Ca4PdAg (P4/mmm)

This crystal was built from Ca4AuAg (P4/mmm) by replacing Au by Pd.

We optimised the atoms and lattice with plane-wave PBEsol in our DFT code, keeping the symmetry. For comparison we relaxed it with the machine-learned potential PET-MAD-S 1.6.

Computing times, on virtual CPUs of a shared Intel Xeon server
Method | k-points | One run
PBEsol (our DFT code) | 7×7×5 | 43 s on 1 CPU
r2SCAN (our DFT code) | 7×7×5 | 76 s on 1 CPU
HSE06 (our DFT code) | 6×6×4 | 82 s on 4 CPUs
PET-MAD-S 1.6 | n/a | under 1 s on 1 CPU
One run is the wall time to compute the 6-atom cell from scratch, at fixed geometry with those k-points, plus any analysis of its bands, orbitals and charges, which differs between methods.

The plasma energy is the unscreened one, from the bands' slopes on the Fermi surface, which was sampled on a fine grid of its own, and not on the k-mesh. It is not the plasmon's energy, which is shifted by transitions between bands. Among metals that have been measured, Drude fits to optical data mostly come within 10% of such values for simple and noble metals. They are up to about 40% lower for transition metals and their compounds, and lower still for strongly correlated ones. The mean over directions is a root mean square. The resistivity is only the part that phonons cause in a perfect, ordered crystal, by the Boltzmann equation with harmonic phonons and no thermal expansion. In tests, half of 74 compounds measured 1.1 to 2 times r2SCAN's value, or 1.2 to 2.1 times PBEsol's, in part from their defects. A quarter measured more, carbides often several times as much, and a few about a third less than was computed. The mean over directions is the inverse of the mean conductivity, and is near a polycrystal's value.

The crystal is tetragonal (P4/mmm). Its primitive cell in JSON:
{"lattice_angstrom": [[5.0112, 0.0, 0.0], [0.0, 5.0112, 0.0], [0.0, 0.0, 7.1405]], "species": ["Ca", "Ca", "Ca", "Ca", "Ag", "Pd"], "fractional": [[0.0, 0.5, 0.2592], [0.0, 0.5, 0.7408], [0.5, 0.0, 0.2592], [0.5, 0.0, 0.7408], [0.0, 0.0, 0.0], [0.5, 0.5, 0.5]]}

Property | PBEsol | PET-MAD-S 1.6
Formation energy (eV/atom) | −0.295 | −0.285
Volume per atom (Å³) | 29.89 | 31.11
Resistivity from phonons at 300 K (mean over directions), in μΩ cm | 13.3 | n/a
Drude plasma energy (mean over directions), in eV | 3.45 | n/a

It has no band gap in PBEsol. It has none in HSE06 either. BLYP in the program VASP disagrees on the formation energy, giving −0.533 eV/atom.

At 0 K, PBEsol finds no imaginary vibration in a supercell of 48 atoms, though PET-MAD-S 1.6 finds a vibration that is very soft or unstable.